Relaxed structures: ScPb2SbO6

In ScPb2SbO6, every Sb atom was replaced by As or Bi. Each began in the structure of ScPb2SbO6, and the atoms and the lattice relaxed within its symmetry.

ScPb2BiO6 (Fm-3m), held on the lattice of ScPb2SbO6, relaxed in PBE (Quantum ESPRESSO):
{"group": "Fm-3m", "cell": {"a": 8.189}, "sites": [["Bi", "4b", 0, 0, 0.5], ["O", "24e", 0, 0, 0.2486], ["Pb", "8c", 0.25, 0.25, 0.25], ["Sc", "4a", 0, 0, 0]]}
